Relaxed structures: Au4Al

One point defect at a time was put into Au4Al: Al vacancy; Al-on-Au antisite; H interstitial. The perfect cell has 25 atoms. Its lattice was held, and the atoms relaxed.

Au4Al (I4/m), relaxed in PBEsol:
{"group": "I4/m", "cell": {"a": 7.221, "c": 3.17}, "sites": [["Al", "2a", 0, 0, 0], ["Au", "8h", 0.0836, 0.7203, 0.5]]}

A neutral Al vacancy in Au4Al (I4/m), 25-atom cell, relaxed in PBEsol:
{"group": "I4/m", "cell": {"a": 7.221, "c": 15.85}, "sites": [["Al", "4e", 0, 0, 0.2009], ["Al", "4e", 0, 0, 0.3996], ["Au", "8h", 0.077, 0.2835, 0.5], ["Au", "16i", 0.0834, 0.2686, 0.096], ["Au", "16i", 0.0842, 0.2836, 0.3021]]}

A neutral Al-on-Au antisite in Au4Al (I4/m), 25-atom cell, relaxed in PBEsol:
25
Lattice="-7.221 0 0 0 -7.221 0 -3.6105 -3.6105 7.9249" pbc="T T T"
Al -4.336 -5.87 0
Au -1.714 -4.242 0
Au -5.496 -3.125 0
Au -2.963 -1.581 0
Al -0.074 -0.056 0
Au -5.192 -7.84 1.55
Au -6.614 -5.227 1.518
Au -2.083 -6.562 1.556
Au -7.797 -2.064 1.563
Al -3.559 -3.511 1.671
Au -4.233 -5.578 3.083
Al -7.243 -7.226 3.154
Au -1.548 -4.191 3.222
Au -5.65 -2.965 3.185
Au -2.947 -1.557 3.215
Au -5.159 -7.801 4.703
Au -9.261 -6.576 4.74
Au -6.557 -5.167 4.71
Au -7.843 -9.189 4.842
Al -3.633 -3.615 4.771
Al -7.169 -7.121 6.254
Au -3.004 -8.838 6.407
Au -4.186 -5.675 6.362
Au -8.802 -4.229 6.375
Au -5.694 -2.951 6.369

A neutral H interstitial in Au4Al (I4/m), 25-atom cell, relaxed in PBEsol:
{"group": "I-4", "cell": {"a": 7.221, "c": 15.85}, "sites": [["Al", "2b", 0, 0, 0.5], ["Al", "4e", 0, 0, 0.0973], ["Al", "4e", 0, 0, 0.3009], ["Au", "8g", 0.0823, 0.2802, 0.6001], ["Au", "8g", 0.0833, 0.2826, 0.0011], ["Au", "8g", 0.0834, 0.2785, 0.8003], ["Au", "8g", 0.0872, 0.2772, 0.4013], ["Au", "8g", 0.09, 0.273, 0.1979], ["H", "2c", 0, 0.5, 0.25]]}
